Relaxed structures: TaRh3

In TaRh3, every Rh atom was replaced by Zn, Ru or Pd. Each began in the structure of TaRh3, and the atoms and the lattice relaxed within its symmetry.

TaRh3 (Pm-3m), relaxed in WC (Quantum ESPRESSO):
{"group": "Pm-3m", "cell": {"a": 3.857}, "sites": [["Rh", "3c", 0, 0.5, 0.5], ["Ta", "1a", 0, 0, 0]]}

TaRh3 (Pm-3m), relaxed in rev-vdW-DF2 (CP2K):
{"group": "Pm-3m", "cell": {"a": 3.878}, "sites": [["Rh", "3c", 0, 0.5, 0.5], ["Ta", "1a", 0, 0, 0]]}

TaZn3 (Pm-3m), relaxed in PBEsol (VASP):
{"group": "Pm-3m", "cell": {"a": 3.87}, "sites": [["Ta", "1a", 0, 0, 0], ["Zn", "3c", 0, 0.5, 0.5]]}

TaPd3 (Pm-3m), relaxed in WC (Quantum ESPRESSO):
{"group": "Pm-3m", "cell": {"a": 3.928}, "sites": [["Pd", "3c", 0, 0.5, 0.5], ["Ta", "1a", 0, 0, 0]]}

TaPd3 (Pm-3m), relaxed in r2SCAN (VASP):
{"group": "Pm-3m", "cell": {"a": 3.945}, "sites": [["Pd", "3c", 0, 0.5, 0.5], ["Ta", "1a", 0, 0, 0]]}

TaPd3 (Pm-3m), relaxed in rev-vdW-DF2 (CP2K):
{"group": "Pm-3m", "cell": {"a": 3.95}, "sites": [["Pd", "3c", 0, 0.5, 0.5], ["Ta", "1a", 0, 0, 0]]}

TaPd3 (Pm-3m), held on the lattice of TaRh3, relaxed in PBEsol (VASP):
{"group": "Pm-3m", "cell": {"a": 3.846}, "sites": [["Pd", "3c", 0, 0.5, 0.5], ["Ta", "1a", 0, 0, 0]]}

TaPd3 (Pm-3m), held on the lattice of TaRh3, relaxed in r2SCAN (VASP):
{"group": "Pm-3m", "cell": {"a": 3.869}, "sites": [["Pd", "3c", 0, 0.5, 0.5], ["Ta", "1a", 0, 0, 0]]}
